Relaxed structures: Rh4Zn2SnSi

In Rh4Zn2SnSi, one Sn atom in 4 was replaced by Sb or Bi. All runs used one cell of 32 atoms, in which the atoms and the lattice relaxed.

Rh4Zn2SnSi (P4/mmm), relaxed in r2SCAN:
{"group": "P4/mmm", "cell": {"a": 4.131, "c": 6.514}, "sites": [["Rh", "4i", 0, 0.5, 0.2275], ["Si", "1c", 0.5, 0.5, 0], ["Sn", "1b", 0, 0, 0.5], ["Zn", "1a", 0, 0, 0], ["Zn", "1d", 0.5, 0.5, 0.5]]}

Rh4Zn2SnSi (P4/mmm), relaxed in PBEsol:
{"group": "P4/mmm", "cell": {"a": 4.112, "c": 6.505}, "sites": [["Rh", "4i", 0, 0.5, 0.2275], ["Si", "1c", 0.5, 0.5, 0], ["Sn", "1b", 0, 0, 0.5], ["Zn", "1a", 0, 0, 0], ["Zn", "1d", 0.5, 0.5, 0.5]]}

Rh4Zn2SnSi (P4/mmm), relaxed in r2SCAN+D3(BJ):
{"group": "P4/mmm", "cell": {"a": 4.112, "c": 6.473}, "sites": [["Rh", "4i", 0, 0.5, 0.228], ["Si", "1c", 0.5, 0.5, 0], ["Sn", "1b", 0, 0, 0.5], ["Zn", "1a", 0, 0, 0], ["Zn", "1d", 0.5, 0.5, 0.5]]}

Rh4Zn2SnSi (P4/mmm), relaxed in HSE06:
{"group": "P4/mmm", "cell": {"a": 4.138, "c": 6.463}, "sites": [["Rh", "4i", 0, 0.5, 0.2281], ["Si", "1c", 0.5, 0.5, 0], ["Sn", "1b", 0, 0, 0.5], ["Zn", "1a", 0, 0, 0], ["Zn", "1d", 0.5, 0.5, 0.5]]}

Sb substituting for Sn in Rh4Zn2SnSi (P4/mmm), 1 in 4, relaxed in r2SCAN:
{"group": "I4/mmm", "cell": {"a": 8.244, "c": 13.096}, "sites": [["Rh", "16n", 0, 0.2481, 0.1358], ["Rh", "16n", 0, 0.2507, 0.3633], ["Sb", "2a", 0, 0, 0], ["Si", "8f", 0.25, 0.25, 0.25], ["Sn", "2b", 0, 0, 0.5], ["Sn", "4c", 0, 0.5, 0], ["Zn", "4d", 0, 0.5, 0.25], ["Zn", "4e", 0, 0, 0.2516], ["Zn", "8h", 0.2475, 0.2475, 0.5]]}

Sb substituting for Sn in Rh4Zn2SnSi (P4/mmm), 1 in 4, relaxed in PBEsol:
{"group": "I4/mmm", "cell": {"a": 8.21, "c": 13.068}, "sites": [["Rh", "16n", 0, 0.2483, 0.1354], ["Rh", "16n", 0, 0.2505, 0.363], ["Sb", "2a", 0, 0, 0], ["Si", "8f", 0.25, 0.25, 0.25], ["Sn", "2b", 0, 0, 0.5], ["Sn", "4c", 0, 0.5, 0], ["Zn", "4d", 0, 0.5, 0.25], ["Zn", "4e", 0, 0, 0.2511], ["Zn", "8h", 0.2473, 0.2473, 0.5]]}

Sb substituting for Sn in Rh4Zn2SnSi (P4/mmm), 1 in 4, relaxed in r2SCAN+D3(BJ):
{"group": "I4/mmm", "cell": {"a": 8.204, "c": 13.022}, "sites": [["Rh", "16n", 0, 0.2482, 0.1355], ["Rh", "16n", 0, 0.2507, 0.3635], ["Sb", "2a", 0, 0, 0], ["Si", "8f", 0.25, 0.25, 0.25], ["Sn", "2b", 0, 0, 0.5], ["Sn", "4c", 0, 0.5, 0], ["Zn", "4d", 0, 0.5, 0.25], ["Zn", "4e", 0, 0, 0.2516], ["Zn", "8h", 0.2475, 0.2475, 0.5]]}

Sb substituting for Sn in Rh4Zn2SnSi (P4/mmm), 1 in 4, relaxed in HSE06:
{"group": "I4/mmm", "cell": {"a": 8.246, "c": 13.025}, "sites": [["Rh", "16n", 0, 0.2477, 0.1358], ["Rh", "16n", 0, 0.2509, 0.364], ["Sb", "2a", 0, 0, 0], ["Si", "8f", 0.25, 0.25, 0.25], ["Sn", "2b", 0, 0, 0.5], ["Sn", "4c", 0, 0.5, 0], ["Zn", "4d", 0, 0.5, 0.25], ["Zn", "4e", 0, 0, 0.2521], ["Zn", "8h", 0.2481, 0.2481, 0.5]]}

Bi substituting for Sn in Rh4Zn2SnSi (P4/mmm), 1 in 4, relaxed in r2SCAN:
{"group": "I4/mmm", "cell": {"a": 8.256, "c": 13.191}, "sites": [["Bi", "2a", 0, 0, 0], ["Rh", "16n", 0, 0.2501, 0.1409], ["Rh", "16n", 0, 0.251, 0.3658], ["Si", "8f", 0.25, 0.25, 0.25], ["Sn", "2b", 0, 0, 0.5], ["Sn", "4c", 0, 0.5, 0], ["Zn", "4d", 0, 0.5, 0.25], ["Zn", "4e", 0, 0, 0.2545], ["Zn", "8h", 0.2474, 0.2474, 0.5]]}

Bi substituting for Sn in Rh4Zn2SnSi (P4/mmm), 1 in 4, relaxed in PBEsol:
{"group": "I4/mmm", "cell": {"a": 8.226, "c": 13.149}, "sites": [["Bi", "2a", 0, 0, 0], ["Rh", "16n", 0, 0.2506, 0.14], ["Rh", "16n", 0, 0.2507, 0.3651], ["Si", "8f", 0.25, 0.25, 0.25], ["Sn", "2b", 0, 0, 0.5], ["Sn", "4c", 0, 0.5, 0], ["Zn", "4d", 0, 0.5, 0.25], ["Zn", "4e", 0, 0, 0.2533], ["Zn", "8h", 0.2473, 0.2473, 0.5]]}

Bi substituting for Sn in Rh4Zn2SnSi (P4/mmm), 1 in 4, relaxed in r2SCAN+D3(BJ):
{"group": "I4/mmm", "cell": {"a": 8.214, "c": 13.118}, "sites": [["Bi", "2a", 0, 0, 0], ["Rh", "16n", 0, 0.2502, 0.1402], ["Rh", "16n", 0, 0.2509, 0.3656], ["Si", "8f", 0.25, 0.25, 0.25], ["Sn", "2b", 0, 0, 0.5], ["Sn", "4c", 0, 0.5, 0], ["Zn", "4d", 0, 0.5, 0.25], ["Zn", "4e", 0, 0, 0.254], ["Zn", "8h", 0.2474, 0.2474, 0.5]]}

Bi substituting for Sn in Rh4Zn2SnSi (P4/mmm), 1 in 4, relaxed in HSE06:
{"group": "I4/mmm", "cell": {"a": 8.295, "c": 13.007}, "sites": [["Bi", "2a", 0, 0, 0], ["Rh", "16n", 0, 0.2486, 0.1434], ["Rh", "16n", 0, 0.252, 0.3696], ["Si", "8f", 0.25, 0.25, 0.25], ["Sn", "2b", 0, 0, 0.5], ["Sn", "4c", 0, 0.5, 0], ["Zn", "4d", 0, 0.5, 0.25], ["Zn", "4e", 0, 0, 0.2578], ["Zn", "8h", 0.249, 0.249, 0]]}
